Crystal record: Sc2AlGa3N6 (C2/m)

This crystal was modelled from ScInN2 (R-3m; itself made from ScN by substitution) by replacing 33.3% of the Sc by Al in an ordered pattern, then replacing In by Ga.

LDA: plane-wave DFT (Quantum ESPRESSO), gave the structure
SevenNet-l3i5: machine-learned potential, relaxed for itself
r2SCAN+rVV10: meta-GGA DFT (VASP), at the LDA geometry
PBE: plane-wave DFT (VASP), at the LDA geometry

Computing times, on virtual CPUs of a shared server
Method | k-points | One run
LDA (Quantum ESPRESSO) | 5×5×5 | 2.2 min on 8 CPUs
PBE (VASP) | 5×5×5 | not given
r2SCAN+rVV10 (VASP) | 5×5×5 | not given
SevenNet-l3i5 | n/a | 1.4 s on 1 CPU
One run is the wall time to compute the 12-atom cell from scratch, at fixed geometry with those k-points, plus any analysis of its bands, orbitals and charges, which differs between methods.

The crystal is monoclinic, C2/m (No. 12), with a = 5.228 Å, b = 9.092 Å, c = 5.142 Å, β = 109.5°. Its sites are N 8j (0.244, 0.159, 0.257), 4i (0.236, 0, 0.754); Al 2a (0, 0, 0); Sc 4g (0, 0.333, 0); Ga 4h (0, 0.162, 1/2), 2d (0, 1/2, 1/2). Sc has 6 N at 2.16 to 2.18 Å; Al has 6 N at 2.04 to 2.08 Å; Ga has 6 N at 2.06 to 2.21 Å.

Property | Method and value
Band gap (eV) | LDA gives 2.03, r2SCAN+rVV10 gives 2.58, PBE gives 2.12
Formation energy (eV/atom) | LDA gives −1.176, SevenNet-l3i5 gives −0.855
Volume per atom (Å³) | LDA gives 9.60, SevenNet-l3i5 gives 10.21
Bulk modulus (GPa) | SevenNet-l3i5 gives 197
Harmonic-mean hole mass (m_e) | PBE gives 0.62

In LDA the gap is indirect; the valence edge is mainly N p; the conduction edge is mainly Sc d.

At 0 K, SevenNet-l3i5 finds no imaginary vibration at the zone centre.